Relaxed structures: NbP2

A uniaxial stress strained NbP2 along [010]. Positive strain is tensile. The atoms and the rest of the lattice relaxed, so that the only stress is the imposed one.

NbP2 (C2/m), relaxed in MS0 (VASP):
{"group": "C2/m", "cell": {"a": 8.861, "b": 3.284, "c": 7.531, "beta": 119.11}, "sites": [["Nb", "4i", 0.1599, 0, 0.2005], ["P", "4i", 0.0968, 0.5, 0.9006], ["P", "4i", 0.1321, 0, 0.5256]]}

NbP2 (C2/m), relaxed in HISS+SOC (our DFT code):
{"group": "C2/m", "cell": {"a": 8.806, "b": 3.253, "c": 7.486, "beta": 119.12}, "sites": [["Nb", "4i", 0.1598, 0, 0.2005], ["P", "4i", 0.0969, 0.5, 0.9002], ["P", "4i", 0.1327, 0, 0.5258]]}

NbP2 (C2/m), +1.2% uniaxial strain along [010], relaxed in r2SCAN (our DFT code):
{"group": "C2/m", "cell": {"a": 8.866, "b": 3.335, "c": 7.541, "beta": 119.21}, "sites": [["Nb", "4i", 0.1601, 0, 0.2006], ["P", "4i", 0.0962, 0.5, 0.901], ["P", "4i", 0.1335, 0, 0.527]]}

NbP2 (C2/m), +1.2% uniaxial strain along [010], relaxed in PBEsol (our DFT code):
{"group": "C2/m", "cell": {"a": 8.812, "b": 3.281, "c": 7.475, "beta": 119.09}, "sites": [["Nb", "4i", 0.1597, 0, 0.1999], ["P", "4i", 0.0963, 0.5, 0.8982], ["P", "4i", 0.1346, 0, 0.5265]]}

NbP2 (C2/m), +1.2% uniaxial strain along [010], relaxed in AM05 (VASP):
{"group": "C2/m", "cell": {"a": 8.789, "b": 3.267, "c": 7.463, "beta": 119.07}, "sites": [["Nb", "4i", 0.1594, 0, 0.1998], ["P", "4i", 0.0968, 0.5, 0.8986], ["P", "4i", 0.1346, 0, 0.5263]]}

NbP2 (C2/m), +1.2% uniaxial strain along [010], relaxed in MS0 (VASP):
{"group": "C2/m", "cell": {"a": 8.854, "b": 3.324, "c": 7.516, "beta": 119.23}, "sites": [["Nb", "4i", 0.1601, 0, 0.2003], ["P", "4i", 0.0962, 0.5, 0.9002], ["P", "4i", 0.1323, 0, 0.526]]}

NbP2 (C2/m), +1.2% uniaxial strain along [010], relaxed in r2SCAN+rVV10 (our DFT code):
{"group": "C2/m", "cell": {"a": 8.855, "b": 3.325, "c": 7.523, "beta": 119.21}, "sites": [["Nb", "4i", 0.1602, 0, 0.2006], ["P", "4i", 0.096, 0.5, 0.9], ["P", "4i", 0.1334, 0, 0.5269]]}

NbP2 (C2/m), +1.2% uniaxial strain along [010], relaxed in HSE06 (our DFT code):
{"group": "C2/m", "cell": {"a": 8.823, "b": 3.297, "c": 7.5, "beta": 119.19}, "sites": [["Nb", "4i", 0.1594, 0, 0.2004], ["P", "4i", 0.0975, 0.5, 0.9007], ["P", "4i", 0.1336, 0, 0.5268]]}

NbP2 (C2/m), +1.2% uniaxial strain along [010], relaxed in HISS+SOC (our DFT code):
{"group": "C2/m", "cell": {"a": 8.791, "b": 3.293, "c": 7.488, "beta": 119.2}, "sites": [["Nb", "4i", 0.1593, 0, 0.2004], ["P", "4i", 0.0979, 0.5, 0.9017], ["P", "4i", 0.1332, 0, 0.5266]]}

NbP2 (C2/m), +1.2% uniaxial strain along [010], relaxed in optB88-vdW (CP2K):
{"group": "C2/m", "cell": {"a": 8.956, "b": 3.355, "c": 7.565, "beta": 119.24}, "sites": [["Nb", "4i", 0.1608, 0, 0.2005], ["P", "4i", 0.094, 0.5, 0.8975], ["P", "4i", 0.1327, 0, 0.527]]}

NbP2 (C2/m), +2.4% uniaxial strain along [010], relaxed in r2SCAN (our DFT code):
{"group": "C2/m", "cell": {"a": 8.861, "b": 3.374, "c": 7.519, "beta": 119.34}, "sites": [["Nb", "4i", 0.1605, 0, 0.2004], ["P", "4i", 0.095, 0.5, 0.9001], ["P", "4i", 0.1336, 0, 0.5274]]}

NbP2 (C2/m), +2.4% uniaxial strain along [010], relaxed in PBEsol (our DFT code):
{"group": "C2/m", "cell": {"a": 8.805, "b": 3.32, "c": 7.459, "beta": 119.24}, "sites": [["Nb", "4i", 0.1599, 0, 0.1997], ["P", "4i", 0.0954, 0.5, 0.8977], ["P", "4i", 0.1347, 0, 0.5269]]}

NbP2 (C2/m), +2.4% uniaxial strain along [010], relaxed in AM05 (VASP):
{"group": "C2/m", "cell": {"a": 8.78, "b": 3.306, "c": 7.447, "beta": 119.21}, "sites": [["Nb", "4i", 0.1597, 0, 0.1997], ["P", "4i", 0.0959, 0.5, 0.8982], ["P", "4i", 0.1348, 0, 0.5268]]}

NbP2 (C2/m), +2.4% uniaxial strain along [010], relaxed in MS0 (VASP):
{"group": "C2/m", "cell": {"a": 8.846, "b": 3.363, "c": 7.502, "beta": 119.38}, "sites": [["Nb", "4i", 0.1601, 0, 0.2001], ["P", "4i", 0.0956, 0.5, 0.9], ["P", "4i", 0.1325, 0, 0.5265]]}

NbP2 (C2/m), +2.4% uniaxial strain along [010], relaxed in r2SCAN+rVV10 (our DFT code):
{"group": "C2/m", "cell": {"a": 8.85, "b": 3.364, "c": 7.503, "beta": 119.35}, "sites": [["Nb", "4i", 0.1606, 0, 0.2004], ["P", "4i", 0.0949, 0.5, 0.8994], ["P", "4i", 0.1335, 0, 0.5273]]}

NbP2 (C2/m), +2.4% uniaxial strain along [010], relaxed in HSE06 (VASP):
{"group": "C2/m", "cell": {"a": 8.791, "b": 3.331, "c": 7.488, "beta": 119.45}, "sites": [["Nb", "4i", 0.1595, 0, 0.2002], ["P", "4i", 0.0971, 0.5, 0.9006], ["P", "4i", 0.1338, 0, 0.5267]]}

NbP2 (C2/m), +2.4% uniaxial strain along [010], relaxed in optB88-vdW (CP2K):
{"group": "C2/m", "cell": {"a": 8.95, "b": 3.395, "c": 7.539, "beta": 119.36}, "sites": [["Nb", "4i", 0.1614, 0, 0.2004], ["P", "4i", 0.0926, 0.5, 0.8965], ["P", "4i", 0.1328, 0, 0.5276]]}

NbP2 (C2/m), +3.6% uniaxial strain along [010], relaxed in r2SCAN (our DFT code):
{"group": "C2/m", "cell": {"a": 8.855, "b": 3.414, "c": 7.497, "beta": 119.44}, "sites": [["Nb", "4i", 0.1609, 0, 0.2003], ["P", "4i", 0.0938, 0.5, 0.8994], ["P", "4i", 0.1337, 0, 0.5279]]}

NbP2 (C2/m), +3.6% uniaxial strain along [010], relaxed in PBEsol (our DFT code):
{"group": "C2/m", "cell": {"a": 8.802, "b": 3.359, "c": 7.431, "beta": 119.39}, "sites": [["Nb", "4i", 0.1606, 0, 0.1997], ["P", "4i", 0.0937, 0.5, 0.8965], ["P", "4i", 0.1347, 0, 0.5274]]}

NbP2 (C2/m), +3.6% uniaxial strain along [010], relaxed in AM05 (VASP):
{"group": "C2/m", "cell": {"a": 8.776, "b": 3.344, "c": 7.424, "beta": 119.36}, "sites": [["Nb", "4i", 0.1602, 0, 0.1994], ["P", "4i", 0.0946, 0.5, 0.8973], ["P", "4i", 0.1349, 0, 0.5272]]}

NbP2 (C2/m), +3.6% uniaxial strain along [010], relaxed in MS0 (VASP):
{"group": "C2/m", "cell": {"a": 8.838, "b": 3.403, "c": 7.488, "beta": 119.54}, "sites": [["Nb", "4i", 0.1603, 0, 0.2], ["P", "4i", 0.0951, 0.5, 0.8998], ["P", "4i", 0.1327, 0, 0.527]]}

NbP2 (C2/m), +3.6% uniaxial strain along [010], relaxed in r2SCAN+rVV10 (our DFT code):
{"group": "C2/m", "cell": {"a": 8.844, "b": 3.404, "c": 7.48, "beta": 119.46}, "sites": [["Nb", "4i", 0.161, 0, 0.2003], ["P", "4i", 0.0936, 0.5, 0.8986], ["P", "4i", 0.1336, 0, 0.5278]]}

NbP2 (C2/m), +3.6% uniaxial strain along [010], relaxed in HSE06 (our DFT code):
{"group": "C2/m", "cell": {"a": 8.811, "b": 3.375, "c": 7.45, "beta": 119.43}, "sites": [["Nb", "4i", 0.1605, 0, 0.1999], ["P", "4i", 0.0939, 0.5, 0.8977], ["P", "4i", 0.1339, 0, 0.5272]]}

NbP2 (C2/m), +3.6% uniaxial strain along [010], relaxed in optB88-vdW (CP2K):
{"group": "C2/m", "cell": {"a": 8.941, "b": 3.435, "c": 7.523, "beta": 119.47}, "sites": [["Nb", "4i", 0.1615, 0, 0.2003], ["P", "4i", 0.092, 0.5, 0.8963], ["P", "4i", 0.133, 0, 0.528]]}

NbP2 (C2/m), +3.6% uniaxial strain along [010], other dimensions held, relaxed in r2SCAN (our DFT code):
{"group": "C2/m", "cell": {"a": 8.874, "b": 3.414, "c": 7.555, "beta": 119.06}, "sites": [["Nb", "4i", 0.1604, 0, 0.2003], ["P", "4i", 0.0948, 0.5, 0.9012], ["P", "4i", 0.134, 0, 0.5281]]}

NbP2 (C2/m), +3.6% uniaxial strain along [010], other dimensions held, relaxed in PBEsol (our DFT code):
{"group": "C2/m", "cell": {"a": 8.82, "b": 3.359, "c": 7.491, "beta": 118.96}, "sites": [["Nb", "4i", 0.1596, 0, 0.1996], ["P", "4i", 0.0954, 0.5, 0.899], ["P", "4i", 0.1353, 0, 0.5277]]}

NbP2 (C2/m), +3.6% uniaxial strain along [010], other dimensions held, relaxed in AM05 (VASP):
{"group": "C2/m", "cell": {"a": 8.795, "b": 3.344, "c": 7.479, "beta": 118.93}, "sites": [["Nb", "4i", 0.1594, 0, 0.1995], ["P", "4i", 0.0959, 0.5, 0.8995], ["P", "4i", 0.1354, 0, 0.5276]]}

NbP2 (C2/m), +3.6% uniaxial strain along [010], other dimensions held, relaxed in MS0 (VASP):
{"group": "C2/m", "cell": {"a": 8.862, "b": 3.403, "c": 7.531, "beta": 119.11}, "sites": [["Nb", "4i", 0.1598, 0, 0.2], ["P", "4i", 0.0957, 0.5, 0.9011], ["P", "4i", 0.133, 0, 0.5272]]}

NbP2 (C2/m), +3.6% uniaxial strain along [010], other dimensions held, relaxed in r2SCAN+rVV10 (our DFT code):
{"group": "C2/m", "cell": {"a": 8.863, "b": 3.404, "c": 7.536, "beta": 119.06}, "sites": [["Nb", "4i", 0.1604, 0, 0.2002], ["P", "4i", 0.0946, 0.5, 0.9004], ["P", "4i", 0.134, 0, 0.528]]}

NbP2 (C2/m), +3.6% uniaxial strain along [010], other dimensions held, relaxed in HSE06 (VASP):
{"group": "C2/m", "cell": {"a": 8.815, "b": 3.37, "c": 7.497, "beta": 119.06}, "sites": [["Nb", "4i", 0.1591, 0, 0.1999], ["P", "4i", 0.0971, 0.5, 0.9012], ["P", "4i", 0.1342, 0, 0.5277]]}

NbP2 (C2/m), +3.6% uniaxial strain along [010], other dimensions held, relaxed in optB88-vdW (CP2K):
{"group": "C2/m", "cell": {"a": 8.963, "b": 3.435, "c": 7.585, "beta": 119.11}, "sites": [["Nb", "4i", 0.161, 0, 0.2003], ["P", "4i", 0.0928, 0.5, 0.898], ["P", "4i", 0.1334, 0, 0.5282]]}
